Relaxed structures: Pb2ZrTiO6

In Pb2ZrTiO6, every Pb atom was replaced by Ge or Sn. Each began in the structure of Pb2ZrTiO6, and the atoms and the lattice relaxed within its symmetry.

Ge2ZrTiO6 (P4mm), unstable to distortion according to a learned potential, relaxed in r2SCAN (VASP):
{"group": "P4mm", "cell": {"a": 3.861, "c": 8.81}, "sites": [["Ge", "1a", 0, 0, 0.3883], ["Ge", "1a", 0, 0, 0.9144], ["O", "1b", 0.5, 0.5, 0.0165], ["O", "1b", 0.5, 0.5, 0.4852], ["O", "2c", 0, 0.5, 0.2643], ["O", "2c", 0, 0.5, 0.7834], ["Ti", "1b", 0.5, 0.5, 0.2113], ["Zr", "1b", 0.5, 0.5, 0.6987]]}

Ge2ZrTiO6 (P4mm), unstable to distortion according to a learned potential, relaxed in PBEsol (ABINIT):
{"group": "P4mm", "cell": {"a": 3.836, "c": 8.761}, "sites": [["Ge", "1a", 0, 0, 0.3899], ["Ge", "1a", 0, 0, 0.9172], ["O", "1b", 0.5, 0.5, 0.0147], ["O", "1b", 0.5, 0.5, 0.4842], ["O", "2c", 0, 0.5, 0.2631], ["O", "2c", 0, 0.5, 0.784], ["Ti", "1b", 0.5, 0.5, 0.2103], ["Zr", "1b", 0.5, 0.5, 0.6991]]}

Sn2ZrTiO6 (P4mm), unstable to distortion according to a learned potential, relaxed in r2SCAN (VASP):
{"group": "P4mm", "cell": {"a": 3.933, "c": 8.83}, "sites": [["O", "1b", 0.5, 0.5, 0.0154], ["O", "1b", 0.5, 0.5, 0.4811], ["O", "2c", 0, 0.5, 0.2587], ["O", "2c", 0, 0.5, 0.7744], ["Sn", "1a", 0, 0, 0.4067], ["Sn", "1a", 0, 0, 0.9308], ["Ti", "1b", 0.5, 0.5, 0.212], ["Zr", "1b", 0.5, 0.5, 0.6976]]}
